Relaxed structures from a DFT study of Cr on Ti's site in SrTiO3 (Pm-3m)

They can include metastable forms and reference structures, such as a clean host or a free molecule. Learned potentials proposed many of the starting structures, and made any amorphous part.

A periodic cell (CrO36Sr12Ti11, charge +2), relaxed in r2SCAN:
60
Lattice="3.9067 7.8133 3.9067 3.9067 3.9067 -7.8133 -3.9067 7.8133 -3.9067" pbc="T T T"
Ti 1.961 9.714 -9.756
O 0.015 9.801 -9.765
Cr 1.945 13.667 -9.762
O 1.957 13.676 -7.936
O 1.965 5.854 -7.813
Sr 0.001 7.812 -7.808
O 1.946 9.802 -7.821
Sr -0.004 11.727 -7.808
Sr 3.896 15.616 -7.818
O 1.982 3.907 -5.876
Ti 1.896 5.861 -5.859
O 4.019 5.862 -5.866
O 1.973 7.806 -5.873
O 3.912 9.737 -5.853
Ti -1.956 9.766 -5.907
Ti 1.95 9.767 -5.858
O 1.963 11.729 -5.889
O 3.906 13.672 -5.883
Ti 5.859 13.664 -5.858
O 1.97 15.624 -5.891
O -1.967 7.813 -5.832
O -0.012 9.755 -5.836
Ti 1.951 13.672 -5.8
Sr 0.007 3.905 -3.903
O -1.955 5.889 -3.894
O 1.982 5.851 -3.921
Sr -0.001 7.824 -3.899
Sr 3.902 7.804 -3.91
O 5.859 9.739 -3.92
O 1.929 9.779 -3.897
Sr -0.008 11.706 -3.902
Sr 3.896 11.717 -3.908
O 1.952 13.686 -3.913
O 1.954 17.564 -3.901
O -1.952 9.77 -3.798
O -1.951 3.924 -1.952
O -0.005 5.892 -1.963
Ti 1.954 5.861 -1.958
O 3.92 5.872 -1.984
O -1.949 7.942 -1.954
O -0.104 9.77 -1.951
Ti 1.995 9.767 -1.953
O 3.903 9.778 -1.957
Ti 5.887 9.767 -1.983
O -1.953 11.608 -1.959
O -0.013 13.643 -1.953
O -0.001 1.951 -1.935
O 1.943 3.898 -1.934
O 1.935 7.822 -1.945
O 1.929 11.72 -1.936
Ti 1.919 13.673 -1.917
O 3.91 13.662 -1.949
Sr 0.004 0.006 0.003
Sr 0.007 3.896 0.008
O 1.961 5.829 0.001
Sr -0.005 7.812 -0.006
Sr 3.901 7.81 -0.003
O 1.941 9.768 0.001
Ti 1.943 5.893 1.942
O 1.95 7.794 1.951

A periodic cell (CrO36Sr12Ti11, atomic moments summing to 1.8 μB), relaxed in r2SCAN:
60
Lattice="3.9067 7.8133 3.9067 3.9067 3.9067 -7.8133 -3.9067 7.8133 -3.9067" pbc="T T T"
O 0 9.776 -9.765
Ti 1.949 9.771 -9.77
Cr 1.952 13.669 -9.766
O 1.943 15.578 -9.765
O 1.949 13.677 -7.857
Sr 3.907 3.918 -7.793
Sr 3.905 7.797 -7.793
O 1.951 9.791 -7.819
Sr 0.002 11.736 -7.839
O 0.003 5.864 -5.86
Ti 1.972 5.861 -5.858
O 3.91 5.861 -5.86
O 1.946 7.817 -5.868
O -0.002 9.767 -5.856
Ti 1.955 9.767 -5.862
O 3.907 9.762 -5.862
Ti 5.862 9.753 -5.857
O 1.957 11.725 -5.877
Ti 1.949 13.673 -5.872
O 3.906 13.671 -5.872
Ti 5.859 13.669 -5.859
O 1.957 15.623 -5.877
O -1.957 7.816 -5.844
Ti -1.952 9.766 -5.847
O -1.953 5.884 -3.903
O 1.951 5.853 -3.905
Sr -0.001 7.825 -3.888
Sr 3.904 7.8 -3.924
O 5.859 9.744 -3.912
O -1.951 9.765 -3.865
O 1.955 9.774 -3.91
Sr -0.003 11.702 -3.882
Sr 3.906 11.719 -3.905
O 1.956 13.68 -3.915
O 5.851 13.675 -3.911
Sr 3.906 15.627 -3.908
O 1.95 17.572 -3.9
O -1.956 3.919 -1.955
O -0.001 5.865 -1.952
Ti 1.948 5.858 -1.952
O 3.907 5.859 -1.958
O -1.943 7.864 -1.958
O -0.003 9.766 -1.953
Ti 1.932 9.764 -1.955
O 3.904 9.762 -1.954
O 5.847 11.715 -1.963
O 0 13.665 -1.956
Ti 1.959 13.673 -1.956
O 0 1.955 -1.943
O 1.949 3.901 -1.938
O 1.961 7.809 -1.947
Ti 5.851 9.766 -1.949
O 1.966 11.724 -1.944
O 1.955 5.837 0.004
Sr -0.003 7.824 -0.021
Sr 3.905 7.812 0.003
O 1.961 9.765 0.004
Sr -0.003 11.706 -0.02
Sr 3.905 11.719 0
O 1.955 7.801 1.954

A periodic cell (CrO36Sr12Ti11, charge -2, atomic moments summing to 1.8 μB), relaxed in r2SCAN:
60
Lattice="3.9067 7.8133 3.9067 3.9067 3.9067 -7.8133 -3.9067 7.8133 -3.9067" pbc="T T T"
Sr 3.918 7.799 -7.8
O 1.958 9.764 -7.816
Sr 0.011 11.729 -7.832
O 1.95 13.671 -7.799
O -0.002 5.864 -5.859
Ti 1.987 5.861 -5.855
O 3.891 5.856 -5.862
O 1.95 7.816 -5.859
O 5.86 7.827 -5.858
O 0.003 9.765 -5.87
Ti 1.956 9.765 -5.862
O 3.906 9.775 -5.862
O 1.946 11.718 -5.858
Ti 1.947 13.671 -5.891
O 3.906 13.668 -5.857
O 1.952 15.626 -5.856
O 5.857 15.627 -5.861
O 3.904 17.577 -5.858
Ti -1.949 9.768 -5.828
O 1.947 5.86 -3.902
Sr -3.895 7.823 -3.895
Sr -0.02 7.821 -3.896
Sr 3.925 7.803 -3.92
O -1.952 9.766 -3.92
O 1.959 9.765 -3.911
O 5.862 9.771 -3.907
Sr -0.015 11.71 -3.889
Sr 3.91 11.723 -3.905
O 1.953 13.673 -3.905
O 5.854 13.673 -3.911
Sr 3.909 15.622 -3.912
O -0.002 1.957 -1.956
O 1.959 3.907 -1.956
Ti -1.961 5.887 -1.96
O -0.001 5.851 -1.952
Ti 1.948 5.859 -1.952
O -1.954 7.799 -1.955
O 1.955 7.81 -1.957
Cr -1.954 9.766 -1.953
O 0.015 9.768 -1.953
Ti 1.918 9.764 -1.958
O 3.908 9.761 -1.956
O 1.96 11.722 -1.957
O 5.851 11.717 -1.952
O 0.002 13.677 -1.955
Ti 1.968 13.672 -1.967
O 1.952 15.626 -1.959
O 3.902 5.86 -1.944
Ti 5.844 9.766 -1.939
O 1.947 5.863 0.002
Sr -0.011 7.827 -0.012
Sr 3.903 7.816 0.002
O 1.959 9.765 0.003
O 5.858 9.766 0
Sr -0.011 11.707 -0.01
Sr 3.9 11.716 -0.003
O 1.95 13.669 -0.001
Ti 1.959 5.832 1.958
O 1.957 7.812 1.955
Ti 1.952 9.767 1.952

A periodic cell (CrO36Sr12Ti11, charge -1, atomic moments summing to 2.7 μB), relaxed in r2SCAN:
60
Lattice="3.9067 7.8133 3.9067 3.9067 3.9067 -7.8133 -3.9067 7.8133 -3.9067" pbc="T T T"
O 1.958 9.759 -7.811
Sr 0.011 11.73 -7.832
Sr 3.893 11.735 -7.825
O 1.948 13.674 -7.796
Sr 3.894 15.615 -7.824
O -0.002 5.866 -5.859
Ti 1.991 5.861 -5.856
O 3.888 5.856 -5.859
O 1.947 7.816 -5.858
O 5.858 7.831 -5.859
O 0.004 9.767 -5.87
Ti 1.956 9.766 -5.864
O 3.903 9.774 -5.863
O 1.948 11.716 -5.853
Ti 1.948 13.671 -5.899
O 3.907 13.67 -5.858
O 1.952 15.627 -5.851
O 5.857 15.624 -5.861
O 3.902 17.576 -5.859
Ti -1.95 9.767 -5.822
O 1.952 1.957 -3.907
O 1.945 5.863 -3.903
Sr -3.895 7.822 -3.895
Sr -0.019 7.823 -3.894
Sr 3.923 7.802 -3.919
O -1.95 9.765 -3.925
O 1.961 9.762 -3.911
O 5.861 9.773 -3.902
Sr -0.013 11.709 -3.889
Sr 3.911 11.722 -3.906
O 1.953 13.669 -3.907
O 5.854 13.674 -3.908
Sr 3.905 15.624 -3.913
O -0.001 1.956 -1.956
O 1.958 3.91 -1.961
Ti -1.963 5.892 -1.962
O 0.003 5.852 -1.951
O -1.953 7.795 -1.955
O 1.959 7.81 -1.957
Cr -1.954 9.766 -1.954
O 0.018 9.769 -1.955
Ti 1.913 9.764 -1.958
O 3.908 9.76 -1.956
O 1.965 11.72 -1.957
O 5.847 11.719 -1.951
O 0.004 13.677 -1.955
Ti 1.969 13.672 -1.969
O 1.953 15.625 -1.964
Ti 1.948 5.859 -1.95
O 3.902 5.858 -1.943
Ti 5.843 9.766 -1.937
Sr 0.011 3.89 0.012
O 1.948 5.867 -0.003
Sr 3.906 7.814 0.006
O 1.959 9.765 0
Sr 3.9 11.717 -0.001
O 1.951 13.666 -0.006
Ti 1.96 5.826 1.961
O 1.956 7.816 1.954
Ti 1.952 9.765 1.953

A periodic cell (CrO36Sr12Ti11, charge +1, atomic moments summing to 0.9 μB), relaxed in r2SCAN:
60
Lattice="3.9067 7.8133 3.9067 3.9067 3.9067 -7.8133 -3.9067 7.8133 -3.9067" pbc="T T T"
Cr 1.944 13.711 -9.768
O 1.944 15.575 -9.771
Ti 1.951 9.804 -9.745
O 1.956 13.646 -7.981
Sr 3.904 3.916 -7.803
Sr 0.02 7.808 -7.806
Sr 3.901 7.817 -7.808
O 1.933 9.747 -7.808
Sr 0.007 11.727 -7.833
O 0.009 5.856 -5.854
Ti 1.952 5.855 -5.861
O 3.936 5.86 -5.867
O 1.954 7.808 -5.851
Ti -1.951 9.75 -5.928
O 3.907 9.76 -5.869
O 1.948 11.73 -5.907
O 0.013 13.669 -5.915
O 3.897 13.66 -5.918
Ti 5.859 13.703 -5.86
O 1.954 15.605 -5.938
O 5.86 15.616 -5.855
O 3.899 17.565 -5.851
O -1.948 7.813 -5.801
O -0.014 9.758 -5.812
Ti 1.955 9.76 -5.849
Ti 1.949 13.662 -5.786
O 1.953 5.819 -3.906
Sr -0.003 7.81 -3.894
Sr 3.901 7.811 -3.913
O 1.958 9.781 -3.908
O 5.868 9.759 -3.922
Sr -0.011 11.703 -3.888
Sr 3.915 11.712 -3.891
O 1.957 13.7 -3.926
O 5.834 13.655 -3.907
O 1.95 17.54 -3.893
O -1.945 9.743 -3.747
Ti 1.948 5.845 -1.963
O -1.955 7.824 -1.956
O 1.944 7.803 -1.959
O -0.024 9.786 -1.952
Ti 1.938 9.756 -1.952
O 3.903 9.752 -1.962
Ti 5.859 9.755 -1.996
O 1.97 11.724 -1.964
O 5.862 11.7 -1.957
O 0.01 13.655 -1.963
O 0.012 1.937 -1.895
O 1.953 3.877 -1.902
O -0.002 5.847 -1.948
Ti 1.945 13.66 -1.903
O 1.976 5.842 -0.006
Sr -0.004 7.821 -0.008
Sr 3.881 7.813 -0.005
O 1.984 9.763 -0.002
Sr 0.001 11.719 -0.002
Sr 3.897 11.721 -0.01
O 1.948 13.648 0.008
Ti 1.95 5.888 1.937
O 1.958 7.792 1.94

A periodic cell (CrO36Sr12Ti11, charge +2), relaxed in r2SCAN:
60
Lattice="3.9067 7.8133 3.9067 3.9067 3.9067 -7.8133 -3.9067 7.8133 -3.9067" pbc="T T T"
O 0.017 9.771 -9.708
O 1.943 11.851 -9.739
Sr 0.024 11.743 -7.869
O 1.96 5.901 -7.815
O 2.026 9.784 -7.821
O 1.912 13.7 -7.805
Ti -1.969 9.773 -6.004
O 2.014 3.913 -5.92
Ti 1.889 5.848 -5.902
O 4.073 5.871 -5.921
O -1.936 7.829 -5.872
O -0.01 9.78 -5.926
Ti 1.938 9.769 -5.903
O 1.995 11.718 -5.855
Ti 1.953 13.68 -5.943
O 3.929 13.707 -5.888
O 0.022 5.828 -5.805
O 1.97 7.801 -5.843
O 3.914 9.707 -5.771
O 5.835 11.704 -5.833
O 0.002 13.667 -5.789
O 1.949 15.646 -5.813
Sr 0.024 7.797 -3.961
Sr 3.914 7.787 -3.951
Sr 3.884 11.743 -3.955
Sr 0.029 11.757 -3.974
O 2.056 5.825 -3.922
O -2.008 5.948 -3.896
O 5.94 9.688 -3.925
O 1.824 9.789 -3.887
O 2.015 13.657 -3.888
Sr 3.899 15.619 -3.95
O -1.88 9.738 -3.831
Cr -1.939 9.781 -2.12
O 3.897 9.805 -2.053
O -1.919 3.933 -1.997
Ti -1.937 5.846 -2.005
O 0.001 5.909 -2.037
Ti 1.963 5.857 -1.994
O 1.95 7.82 -1.95
Ti 2.027 9.768 -2
Ti 5.912 9.758 -2.033
O -1.929 11.554 -1.973
O -0.017 13.67 -2.019
Ti 1.905 13.675 -2.01
O 0.01 1.934 -1.89
O 1.928 3.901 -1.898
O -0.154 9.736 -1.901
O 1.898 11.716 -1.895
Sr -0.021 7.835 -0.051
Sr 3.916 7.807 -0.055
Sr -0.032 3.937 -0.046
O 1.88 5.836 0.018
O 1.991 9.736 -0.003
O 5.779 9.82 -0.023
Sr -0.003 11.704 -0.05
Sr 3.9 11.73 -0.041
Ti 1.924 5.935 1.911
Ti 1.945 9.797 1.911
Sr 3.893 7.813 3.858

A periodic cell (CrO36Sr12Ti11, charge +2), relaxed in r2SCAN:
60
Lattice="3.9067 7.8133 3.9067 3.9067 3.9067 -7.8133 -3.9067 7.8133 -3.9067" pbc="T T T"
Ti 1.923 9.669 -9.769
O 0.04 9.903 -9.781
Cr 1.854 13.582 -9.777
O 1.998 13.683 -8.004
O 1.946 9.817 -7.836
Sr -0.041 11.698 -7.786
O 4.043 5.774 -5.861
Ti 1.847 5.87 -5.881
O 0.011 5.959 -5.88
O 2.093 7.798 -5.898
Ti -1.97 9.761 -5.944
Ti 1.939 9.779 -5.87
O 3.932 9.836 -5.902
O 1.908 11.735 -5.898
O 3.921 13.591 -5.897
O 2.081 15.625 -5.931
O 1.926 3.918 -5.83
O -2.019 7.827 -5.775
O 5.801 7.774 -5.846
O 0.009 9.677 -5.82
Ti 1.94 13.69 -5.794
O 5.79 15.638 -5.835
Sr 7.755 11.681 -3.962
O -1.919 5.861 -3.901
O 1.977 5.872 -3.928
Sr -0.001 7.83 -3.911
Sr 3.879 7.836 -3.906
O 1.997 9.769 -3.931
O 5.864 9.8 -3.92
Sr -0.02 11.695 -3.903
Sr 3.885 11.7 -3.927
O 5.888 13.638 -3.904
O 1.949 13.724 -3.927
Sr 3.897 15.629 -3.924
O 1.981 17.529 -3.889
O -1.928 9.818 -3.727
O 0.016 5.826 -1.955
Ti 1.933 5.867 -1.98
O 3.952 5.94 -2.04
O -1.839 7.955 -1.982
O 3.941 9.706 -1.952
Ti 1.906 9.775 -1.966
Ti 5.829 9.781 -2.019
O 0.009 9.851 -1.967
O 2.057 11.741 -1.979
O 0.028 2.038 -1.907
O 2.05 3.893 -1.947
O 1.918 7.822 -1.944
O 0.014 13.589 -1.939
Ti 1.898 13.673 -1.918
Sr -0.01 3.91 -0.033
O 2.01 5.839 -0.016
Sr 0.003 7.793 -0.008
Sr 3.872 7.809 -0.033
O 1.991 9.803 -0.005
Sr -0.026 11.682 -0.033
Sr 3.887 11.705 -0.017
Ti 1.924 5.8 1.911
O 2.054 7.809 1.908
Ti 1.94 9.7 1.936

A periodic cell (CrO78Sr26Ti25, charge +2), relaxed in r2SCAN:
130
Lattice="11.72 3.9067 0 0 11.72 -3.9067 3.9067 0 11.72" pbc="T T T"
O 5.85 7.823 -1.951
Ti 1.964 9.704 -1.951
Ti 5.866 9.768 -1.957
O 7.811 9.79 -1.956
Ti 9.773 9.761 -1.952
O 5.831 11.737 -1.95
O 9.779 11.73 -1.964
O 1.954 11.842 -1.953
O 7.801 13.69 -1.957
Ti 9.795 13.672 -1.956
O 11.731 13.709 -1.954
O 1.954 7.826 -1.939
O 3.895 9.807 -1.949
O 5.825 1.957 0.01
Sr 3.898 3.895 0.006
Sr 7.806 3.903 -0.011
O 1.956 5.831 0.006
O 5.866 5.862 0.006
O 9.799 5.859 0.011
Sr 3.917 7.816 0
Sr 7.803 7.825 -0.002
Sr 11.722 7.811 0.009
O 1.947 9.801 -0.01
O 5.86 9.768 0.004
O 9.766 9.764 -0.004
Sr 3.907 11.717 -0.004
Sr 7.823 11.708 0.001
Sr 11.704 11.714 0.002
O 9.759 13.672 -0.006
O 1.954 1.955 0.11
Ti 5.907 1.952 1.941
O 1.954 3.797 1.948
O 9.801 3.916 1.947
O 11.838 5.86 1.95
O 1.949 7.8 1.935
O 11.728 9.73 1.949
O 7.803 13.664 1.942
Ti 9.767 13.676 1.95
Cr 1.947 1.945 1.959
O 3.797 1.956 1.953
O 5.829 3.898 1.959
O 3.894 5.83 1.953
O 7.825 5.844 1.956
Ti 1.935 5.907 1.951
Ti 5.82 5.859 1.955
Ti 9.707 5.857 1.968
O 5.847 7.803 1.962
O 9.798 7.794 1.95
O 7.815 9.74 1.956
Ti 1.948 9.795 1.956
O 3.9 9.758 1.955
Ti 5.854 9.767 1.951
Ti 9.759 9.763 1.958
O 5.86 11.716 1.961
O 9.774 11.709 1.952
O 11.716 13.665 1.953
O 1.954 1.955 3.785
O 5.831 1.953 3.897
Sr 3.896 3.904 3.903
Sr 7.813 3.906 3.918
Sr 11.716 3.906 3.912
O 1.955 5.832 3.888
O 5.864 5.859 3.909
O 9.805 5.855 3.895
Sr 3.906 7.822 3.918
Sr 7.804 7.819 3.917
Sr 11.718 7.815 3.91
O 5.857 9.776 3.917
O 9.766 9.761 3.905
Sr 3.908 11.705 3.911
Sr 7.82 11.708 3.9
Sr 11.708 11.726 3.915
O 9.744 13.672 3.908
O 13.665 13.686 3.897
O 1.951 0.01 5.825
O 3.896 1.945 5.826
Ti 5.859 1.947 5.826
O 7.822 5.857 5.849
O 11.737 5.857 5.828
O 13.677 7.8 5.82
O 13.671 11.718 5.836
O 5.861 3.899 5.869
O 9.769 3.902 5.859
O 3.909 5.858 5.858
Ti 5.856 5.852 5.855
Ti 9.767 5.862 5.866
Ti 13.672 5.87 5.923
O 5.86 7.814 5.885
O 9.769 7.81 5.86
O 3.902 9.767 5.862
Ti 5.862 9.759 5.862
O 7.811 9.765 5.863
Ti 9.765 9.765 5.86
O 11.721 9.765 5.857
Ti 13.671 9.77 5.857
O 5.855 11.73 5.896
O 9.761 11.722 5.86
Ti 9.76 13.671 5.855
O 11.71 13.677 5.867
Ti 13.674 13.679 5.864
O 5.841 1.95 7.826
Sr 3.907 3.918 7.81
Sr 7.822 3.907 7.803
Sr 11.706 3.903 7.826
O 5.868 5.848 7.822
O 9.789 5.861 7.811
O 13.688 5.862 7.801
Sr 3.902 7.802 7.801
Sr 7.823 7.805 7.805
Sr 11.711 7.824 7.822
O 5.856 9.799 7.831
O 9.765 9.77 7.815
O 13.674 9.755 7.802
Sr 3.912 11.715 7.813
Sr 7.811 11.719 7.812
Sr 11.726 11.713 7.801
O 13.666 13.674 7.81
Ti 5.857 1.937 9.715
O 3.914 1.958 9.799
O 7.795 1.957 9.793
O 5.858 3.896 9.796
O 9.762 3.91 9.768
O 13.672 3.913 9.757
Ti 5.862 5.822 9.765
O 3.911 5.868 9.763
O 7.814 5.868 9.765
Ti 9.762 5.856 9.775
O 11.729 5.867 9.781
Ti 13.674 5.861 9.806
O 13.672 7.814 9.758

A periodic cell (CrO78Sr26Ti25, atomic moments summing to 1.8 μB), relaxed in r2SCAN:
130
Lattice="11.72 3.9067 0 0 11.72 -3.9067 3.9067 0 11.72" pbc="T T T"
O 0.001 5.86 -1.951
O 5.855 7.814 -1.951
Ti 1.947 9.768 -1.954
O 3.903 9.777 -1.954
Ti 5.86 9.769 -1.956
O 7.814 9.762 -1.955
Ti 9.766 9.763 -1.953
O 5.864 11.717 -1.955
O 9.771 11.718 -1.962
O 1.953 11.774 -1.953
O 7.808 13.666 -1.955
Ti 9.751 13.676 -1.956
O 11.715 13.685 -1.953
O 1.949 7.82 -1.941
Sr 0.011 0.011 0.017
Sr 3.894 3.893 0.017
Sr 7.813 3.907 0.009
O 1.952 5.84 0.006
O 5.862 5.863 0
O 9.76 5.86 -0.003
Sr 3.907 7.814 0.001
Sr 7.817 7.81 0.005
Sr 11.731 7.798 0.017
O 1.952 9.787 -0.005
O 5.86 9.767 0.001
O 9.766 9.764 -0.002
Sr 3.895 11.731 -0.017
Sr 7.81 11.723 -0.007
Sr 11.716 11.72 0
O 9.764 13.671 0
O 1.952 1.949 0.054
O 9.755 3.906 1.949
O 1.955 7.805 1.942
Cr 1.953 1.949 1.954
O 3.912 1.952 1.952
Ti 5.829 1.952 1.952
O 1.952 3.852 1.952
O 5.869 3.908 1.957
Ti 1.957 5.854 1.954
O 3.909 5.85 1.952
Ti 5.874 5.859 1.954
O 7.816 5.868 1.953
Ti 9.794 5.862 1.955
O 11.713 5.859 1.956
O 5.856 7.816 1.96
O 9.763 7.816 1.954
Ti 1.952 9.768 1.954
O 3.905 9.765 1.951
Ti 5.862 9.768 1.951
O 7.813 9.77 1.955
Ti 9.768 9.764 1.955
O 11.723 9.755 1.953
O 5.855 11.721 1.958
O 9.771 11.719 1.953
Ti 9.767 13.675 1.954
O 11.722 13.671 1.953
O 1.955 1.956 3.851
O 5.867 1.954 3.909
Sr 3.895 3.895 3.89
Sr 7.813 3.905 3.897
Sr 11.73 3.919 3.89
O 1.956 5.843 3.899
O 5.86 5.865 3.912
O 9.757 5.859 3.909
Sr 3.908 7.812 3.904
Sr 7.817 7.811 3.904
Sr 11.731 7.8 3.891
O 5.859 9.775 3.912
O 9.766 9.766 3.907
Sr 3.906 11.721 3.908
Sr 7.815 11.718 3.911
Sr 11.719 11.716 3.903
O 9.764 13.674 3.908
O 13.675 13.683 3.899
O 1.955 0.006 5.835
O 3.904 1.952 5.849
O 11.721 5.863 5.848
O 13.674 7.808 5.833
O 13.674 11.719 5.842
Ti 5.858 1.951 5.853
O 7.811 1.95 5.87
O 5.859 3.904 5.866
O 9.766 3.905 5.859
O 3.906 5.859 5.859
Ti 5.858 5.856 5.86
O 7.81 5.858 5.866
Ti 9.763 5.859 5.857
Ti 13.672 5.861 5.852
O 5.858 7.814 5.878
O 9.764 7.812 5.861
O 3.907 9.767 5.86
Ti 5.859 9.764 5.859
O 7.811 9.764 5.863
Ti 9.766 9.765 5.86
O 11.721 9.765 5.858
Ti 13.674 9.767 5.861
O 5.86 11.724 5.886
O 9.767 11.72 5.859
Ti 9.766 13.674 5.862
O 11.721 13.676 5.854
Ti 13.674 13.678 5.859
O 5.854 1.951 7.825
Sr 3.908 3.904 7.813
Sr 7.812 3.906 7.82
Sr 11.718 3.91 7.807
O 5.857 5.851 7.822
O 9.766 5.86 7.813
O 13.679 5.861 7.801
Sr 3.903 7.814 7.816
Sr 7.813 7.816 7.819
Sr 11.718 7.812 7.809
O 5.857 9.782 7.82
O 9.767 9.765 7.812
O 13.675 9.756 7.808
Sr 7.802 11.728 7.829
Sr 11.716 11.722 7.815
O 9.772 13.674 7.81
O 13.672 13.67 7.808
Ti 5.862 1.949 9.774
O 3.909 1.952 9.777
O 7.811 1.951 9.777
O 5.858 3.899 9.792
O 9.763 3.908 9.769
O 13.674 3.908 9.76
Ti 5.859 5.856 9.77
O 7.809 5.864 9.769
Ti 9.764 5.86 9.769
O 11.721 5.861 9.757
Ti 13.675 5.86 9.772
O 13.678 7.811 9.761

A periodic cell (CrO78Sr26Ti25, charge -1, atomic moments summing to 2.7 μB), relaxed in r2SCAN:
130
Lattice="11.72 3.9067 0 0 11.72 -3.9067 3.9067 0 11.72" pbc="T T T"
O 1.952 7.814 -1.958
Ti 1.948 9.807 -1.953
O 3.911 9.759 -1.955
Ti 5.858 9.767 -1.954
O 7.814 9.76 -1.954
Ti 9.767 9.764 -1.953
O 11.718 9.765 -1.952
O 1.953 11.709 -1.955
O 5.865 11.714 -1.956
O 9.762 11.716 -1.952
O 7.813 13.667 -1.954
Ti 9.754 13.675 -1.954
O 11.715 13.667 -1.954
Sr 0.012 0.018 0.016
O 1.955 1.953 -0.011
Sr 3.892 3.895 0.017
Sr 7.815 3.909 0.008
O 1.952 5.868 -0.002
O 5.859 5.86 -0.001
O 9.76 5.862 -0.005
Sr 3.898 7.813 0.002
Sr 7.82 7.807 0.002
Sr 11.737 7.798 0.013
O 1.954 9.759 0.004
O 5.862 9.767 -0.001
O 9.766 9.767 0.001
Sr 3.891 11.733 -0.013
Sr 7.808 11.728 -0.003
Sr 11.727 11.722 -0.001
O 9.768 13.675 0.002
Ti 9.805 5.861 1.948
Cr 1.953 1.953 1.954
O 3.917 1.953 1.954
Ti 5.819 1.955 1.957
O 1.954 3.917 1.955
O 5.87 3.911 1.953
O 9.758 3.904 1.954
Ti 1.959 5.819 1.955
O 3.912 5.868 1.955
Ti 5.874 5.861 1.953
O 7.814 5.867 1.952
O 11.709 5.861 1.954
O 1.953 7.812 1.961
O 5.866 7.818 1.95
O 9.761 7.82 1.955
Ti 1.954 9.753 1.953
O 3.909 9.768 1.954
Ti 5.862 9.769 1.952
O 7.813 9.774 1.954
Ti 9.771 9.767 1.954
O 11.716 9.775 1.956
O 5.861 11.721 1.952
O 9.764 11.723 1.956
Ti 9.769 13.676 1.954
O 11.721 13.675 1.954
O 13.673 15.622 1.96
O 1.952 1.953 3.917
O 5.867 1.952 3.911
Sr 3.896 3.89 3.892
Sr 7.811 3.905 3.898
Sr 11.734 3.919 3.89
O 5.859 5.862 3.906
O 9.758 5.861 3.91
Sr 3.904 7.808 3.9
Sr 7.818 7.81 3.901
Sr 11.736 7.796 3.892
O 5.862 9.764 3.904
O 9.766 9.768 3.908
O 13.674 9.771 3.913
Sr 3.906 11.729 3.905
Sr 7.809 11.726 3.91
Sr 11.727 11.716 3.904
O 9.773 13.675 3.907
O 13.676 13.669 3.911
Ti 13.675 5.854 5.819
O 3.91 1.954 5.867
Ti 5.859 1.953 5.872
O 7.817 1.957 5.865
O 5.859 3.909 5.857
O 9.766 3.908 5.861
O 3.907 5.86 5.861
Ti 5.859 5.86 5.859
O 7.81 5.861 5.863
Ti 9.765 5.859 5.857
O 11.715 5.861 5.865
O 5.859 7.813 5.852
O 9.765 7.813 5.861
O 13.674 7.816 5.869
O 3.908 9.767 5.859
Ti 5.859 9.77 5.86
O 7.814 9.766 5.86
Ti 9.767 9.765 5.86
O 11.72 9.765 5.862
Ti 13.676 9.761 5.861
O 5.862 11.716 5.852
O 9.768 11.719 5.859
O 13.675 11.72 5.868
Ti 9.766 13.675 5.863
O 11.722 13.674 5.858
Ti 13.675 13.675 5.861
O 5.864 1.953 7.813
Sr 3.91 3.897 7.816
Sr 7.804 3.905 7.82
Sr 11.728 3.911 7.808
O 5.858 5.866 7.81
O 9.758 5.859 7.814
O 13.67 5.859 7.813
Sr 3.909 7.819 7.821
Sr 7.806 7.817 7.819
Sr 11.725 7.805 7.809
O 5.86 9.761 7.808
O 9.768 9.765 7.812
O 13.674 9.769 7.816
Sr 7.798 11.735 7.829
Sr 11.716 11.725 7.818
O 9.773 13.673 7.81
O 13.675 13.674 7.814
O 3.904 1.952 9.76
Ti 5.86 1.956 9.807
O 7.819 1.952 9.76
O 5.861 3.911 9.76
O 9.765 3.906 9.766
O 13.675 3.905 9.769
Ti 5.858 5.874 9.771
O 7.812 5.86 9.769
Ti 9.764 5.859 9.769
O 11.716 5.856 9.761
Ti 13.676 5.859 9.753
O 9.77 7.811 9.766
O 13.673 7.812 9.767
